Relaxed structures: PdPt2Sb2

Films of PdPt2Sb2 were cut with (11-20) or (10-11) faces. Each has the bulk's composition, and bare surfaces. Indices refer to the conventional cell of the ordered crystal (R-3m). The in-plane lattice was held at the bulk's, and all atoms relaxed.

The (11-20) surface of PdPt2Sb2 (R-3m), 8.0 Å film, relaxed in r2SCAN:
20
Lattice="7.4657 0.0303 0 -2.2001 6.6207 0 0 0 19.0286" pbc="T T F"
Sb 5.332 0.48 6.367
Sb -0.066 6.171 6.367
Pt 3.338 2.134 6.647
Pd -1.1 3.31 6.643
Pt 1.927 4.517 6.647
Pd 0 0 8.042
Sb 0.867 2.609 8.151
Sb 4.398 4.042 8.151
Pt 2.564 0.655 8.784
Pt 2.702 5.996 8.784
Pt 3.802 2.686 10.244
Pt 1.464 3.965 10.244
Sb 5.498 0.732 10.878
Sb -0.233 5.919 10.878
Pd -1.1 3.31 10.986
Pd 0 0 12.386
Pt 3.028 1.206 12.381
Pt 2.238 5.445 12.381
Sb 1.034 2.861 12.662
Sb 4.231 3.79 12.662

The (11-20) surface of PdPt2Sb2 (R-3m), 8.0 Å film, relaxed in PBEsol:
20
Lattice="7.3646 0.0045 0 -2.1932 6.5997 0 0 0 19.0286" pbc="T T F"
Sb 5.296 0.476 6.399
Sb -0.124 6.128 6.399
Pd -1.097 3.3 6.629
Pt 3.317 2.142 6.652
Pt 1.855 4.463 6.652
Pd 0 0 8.157
Sb 0.812 2.598 8.199
Sb 4.359 4.006 8.199
Pt 2.547 0.672 8.769
Pt 2.624 5.932 8.769
Pt 3.721 2.633 10.259
Pt 1.451 3.972 10.259
Sb 5.456 0.706 10.83
Sb -0.284 5.898 10.83
Pd -1.097 3.3 10.871
Pd 0 0 12.399
Pt 2.952 1.163 12.377
Pt 2.22 5.442 12.377
Sb 0.972 2.828 12.629
Sb 4.199 3.776 12.629

The (10-11) surface of PdPt2Sb2 (R-3m), 10.3 Å film, relaxed in r2SCAN:
15
Lattice="7.4657 0.0259 0 -1.1001 3.8749 0 0 0 22.6648" pbc="T T F"
Sb 1.91 0.542 6.704
Pt 2.636 2.842 7.636
Pd -0.025 2.086 8.164
Pt 4.747 1.348 8.286
Sb 5.488 3.652 9.215
Sb 1.828 2.613 10.056
Pt 3.772 1.071 10.924
Pd 1.115 0.316 11.332
Pt 4.823 3.463 11.741
Sb 6.767 1.921 12.609
Sb 3.107 0.882 13.45
Pt 3.848 3.186 14.379
Pd 1.155 2.421 14.501
Pt 5.959 1.692 15.029
Sb 0.32 0.091 15.961

The (10-11) surface of PdPt2Sb2 (R-3m), 10.3 Å film, relaxed in PBEsol:
15
Lattice="7.3646 0.0038 0 -1.0966 3.8626 0 0 0 22.6648" pbc="T T F"
Sb 1.823 0.518 6.731
Pt 2.586 2.821 7.621
Pd -0.053 2.072 8.158
Pt 4.653 1.321 8.288
Sb 5.397 3.619 9.24
Sb 1.784 2.593 10.048
Pt 3.729 1.059 10.904
Pd 1.099 0.312 11.332
Pt 4.736 3.432 11.761
Sb 6.682 1.897 12.617
Sb 3.068 0.871 13.424
Pt 3.813 3.169 14.377
Pd 1.154 2.414 14.506
Pt 5.88 1.669 15.044
Sb 0.374 0.106 15.934
